Computed properties of V5MnOs4 (P4/mmm)

V5MnOs4 was modelled from V5CrFe4 (P4/mmm) by replacing Cr by Mn, then replacing Fe by Os.

The geometry is from r2SCAN (our DFT code, 500 eV cutoff) under symmetry constraints. Single-point runs followed with the hybrid HSE06 (our DFT code). Values from PBEsol (our DFT code) and the machine-learned potential MACE-MPA-0 follow a separate relaxation.

Computing times, on virtual CPUs of a shared AMD EPYC server
Method | k-points | One run
r2SCAN (our DFT code) | 12×12×3 | 66 s on 1 CPU
r2SCAN (VASP) | 12×12×3 | not given
PBEsol (our DFT code) | 12×12×3 | 38 s on 1 CPU
r2SCAN (our DFT code, second run) | 12×12×3 | 49 s on 1 CPU
OFR2 (VASP) | 12×12×3 | not given
HSE06 (our DFT code) | 11×11×3 | 39 s on 8 CPUs
HISS (our DFT code) | 11×11×3 | 46 s on 8 CPUs
MACE-MPA-0 | n/a | under 1 s on 1 CPU
PBEsol+DMFT (w2dynamics) | 12×12×2 | not given
One run is the wall time to compute the 10-atom cell from scratch, at fixed geometry with those k-points, plus any analysis of its bands, orbitals and charges, which differs between methods. DMFT's k-points and times are for primitive cells, which can have fewer atoms, and one run covers its bands and all the iterations of its loop.

The properties listed below are for a state with no moment on Mn. The formation energy's elemental references include antiferromagnetic fcc Mn. HSE06 tends to make a metal's bands too wide and its moments too large, so a GGA is often nearer to measurement. The density of states is a broadened average over interpolated bands, and can be 20% or more from the value at the Fermi level itself.

{"space_group": "P4/mmm (No. 123)", "abc_angstrom": [2.968, 2.968, 14.954], "angles": [90, 90, 90], "sites": [["V", "1a", 0, 0, 0], ["V", "2g", 0, 0, 0.2042], ["V", "2g", 0, 0, 0.4092], ["Mn", "1d", 0.5, 0.5, 0.5], ["Os", "2h", 0.5, 0.5, 0.1012], ["Os", "2h", 0.5, 0.5, 0.3058]]}

At 0 K, PBEsol finds no imaginary vibration at the zone centre.

Formation energy (eV/atom): r2SCAN gives −0.285, PBEsol gives −0.250, MACE-MPA-0 gives −0.272
Volume per atom (Å³): r2SCAN gives 13.17, PBEsol gives 12.98, MACE-MPA-0 gives 13.35
Bulk modulus (GPa): PBEsol gives 305, MACE-MPA-0 gives 262
Density of states at E_F (states/eV per atom): r2SCAN gives 1.10, HSE06 gives 0.92, PBEsol gives 1.14
Shear modulus (GPa): PBEsol gives 124, MACE-MPA-0 gives 102
Debye temperature from elasticity (K): PBEsol gives 427, MACE-MPA-0 gives 389

It has no band gap in r2SCAN, and the states at the Fermi level are mainly V d. It has none in HSE06 or HISS either. Dynamical mean-field theory (PBEsol+DMFT in w2dynamics; U = 6 eV and J = 0.76 eV on Mn d; U = 4.9 eV and J = 0.64 eV on V d) describes the paramagnet at 600 K. Such results depend on U and J. The paramagnet is a Fermi liquid. It has a mass enhancement of 1.3 and no large unscreened d moment.